Relaxed structures: Ni5Cu2Sn

In Ni5Cu2Sn, every Cu atom was replaced by Li, Co, Ag or Au. Each began in the structure of Ni5Cu2Sn, and the atoms and the lattice relaxed within its symmetry.

Ni5Cu2Sn (I4/mmm), relaxed in HSE06:
{"group": "I4/mmm", "cell": {"a": 3.745, "c": 13.484}, "sites": [["Cu", "4e", 0, 0, 0.2495], ["Ni", "2a", 0, 0, 0], ["Ni", "8g", 0, 0.5, 0.1297], ["Sn", "2b", 0, 0, 0.5]]}

Ni5Li2Sn (I4/mmm), unstable to distortion according to a learned potential, relaxed in HSE06:
{"group": "I4/mmm", "cell": {"a": 4.023, "c": 11.558}, "sites": [["Li", "4e", 0, 0, 0.2467], ["Ni", "2a", 0, 0, 0], ["Ni", "8g", 0, 0.5, 0.1322], ["Sn", "2b", 0, 0, 0.5]]}

Ni5Co2Sn (I4/mmm), spin-polarized, relaxed in HSE06 (doubtful):
{"group": "I4/mmm", "cell": {"a": 3.673, "c": 14.24}, "sites": [["Co", "4e", 0, 0, 0.2505], ["Ni", "2a", 0, 0, 0], ["Ni", "8g", 0, 0.5, 0.1313], ["Sn", "2b", 0, 0, 0.5]]}

Ni5Ag2Sn (I4/mmm), relaxed in HSE06:
{"group": "I4/mmm", "cell": {"a": 3.914, "c": 13.834}, "sites": [["Ag", "4e", 0, 0, 0.2487], ["Ni", "2a", 0, 0, 0], ["Ni", "8g", 0, 0.5, 0.116], ["Sn", "2b", 0, 0, 0.5]]}

Ni5Au2Sn (I4/mmm), relaxed in HSE06:
{"group": "I4/mmm", "cell": {"a": 3.941, "c": 13.658}, "sites": [["Au", "4e", 0, 0, 0.2474], ["Ni", "2a", 0, 0, 0], ["Ni", "8g", 0, 0.5, 0.1171], ["Sn", "2b", 0, 0, 0.5]]}

Ni5Ag2Sn (I4/mmm), held on the lattice of Ni5Cu2Sn, relaxed in PBEsol:
{"group": "I4/mmm", "cell": {"a": 3.69, "c": 13.639}, "sites": [["Ag", "4e", 0, 0, 0.2489], ["Ni", "2a", 0, 0, 0], ["Ni", "8g", 0, 0.5, 0.1201], ["Sn", "2b", 0, 0, 0.5]]}

Ni5Ag2Sn (I4/mmm), held on the lattice of Ni5Cu2Sn, relaxed in HSE06:
{"group": "I4/mmm", "cell": {"a": 3.746, "c": 13.483}, "sites": [["Ag", "4e", 0, 0, 0.2491], ["Ni", "2a", 0, 0, 0], ["Ni", "8g", 0, 0.5, 0.1183], ["Sn", "2b", 0, 0, 0.5]]}
